Computed properties of Ta3W5 (I-4m2)

Ta3W5 was derived from Nb3W5 (I-4m2; itself made from W by substitution) by replacing Nb by Ta.

Method
r2SCAN: meta-GGA DFT, gave the structure
PBEsol: plane-wave DFT, relaxed for itself
PET-OMAD-S: machine-learned potential, relaxed for itself

Computing times, on virtual CPUs of a shared AMD EPYC server
Method | k-points | One run
r2SCAN | 8×8×8 | 84 s on 1 CPU
PBEsol | 8×8×8 | 47 s on 1 CPU
r2SCAN+SOC | 8×8×8 | 1.7 min on 2 CPUs
HSE06 | 7×7×7 | 58 s on 8 CPUs
PET-OMAD-S | n/a | under 1 s on 1 CPU
One run is the wall time to compute the 8-atom cell from scratch, at fixed geometry with those k-points, plus any analysis of its bands, orbitals and charges, which differs between methods.

The resistivity is only the part that phonons cause in a perfect, ordered crystal, by the Boltzmann equation with harmonic phonons and no thermal expansion. In tests, half of 74 compounds measured 1.1 to 2 times r2SCAN's value, or 1.2 to 2.1 times PBEsol's, in part from their defects. A quarter measured more, carbides often several times as much, and a few about a third less than was computed. Spin-orbit coupling is left out, and can matter with Ta or W: in tests with Ta, W, Re, Ir and Pt, leaving it out put the resistivity 4 to 36% low. The mean over directions is the inverse of the mean conductivity, and is near a polycrystal's value.

Properties
Formation energy (eV/atom): r2SCAN gives −0.087, PBEsol gives −0.091, PET-OMAD-S gives −0.066
Volume per atom (Å³): r2SCAN gives 16.53, PBEsol gives 16.27, PET-OMAD-S gives 16.32
Resistivity from phonons at 300 K (mean over directions), in μΩ cm: r2SCAN gives 4.70, PBEsol gives 4.16
Bulk modulus (GPa): PBEsol gives 279, PET-OMAD-S gives 249

It has no band gap in r2SCAN, and the states at the Fermi level are mainly W d and Ta d. It has none in HSE06 either.

Stability
At 0 K, r2SCAN finds no imaginary vibration in a supercell of 216 atoms.

Structure
Tetragonal, I-4m2 (No. 119), with a = 4.536 Å, c = 12.853 Å
Ta 4e (0, 0, 0.1226), 2c (0, 1/2, 1/4)
W 4e (0, 0, 0.3755), 4f (0, 1/2, 0.0009), 2d (1/2, 0, 1/4)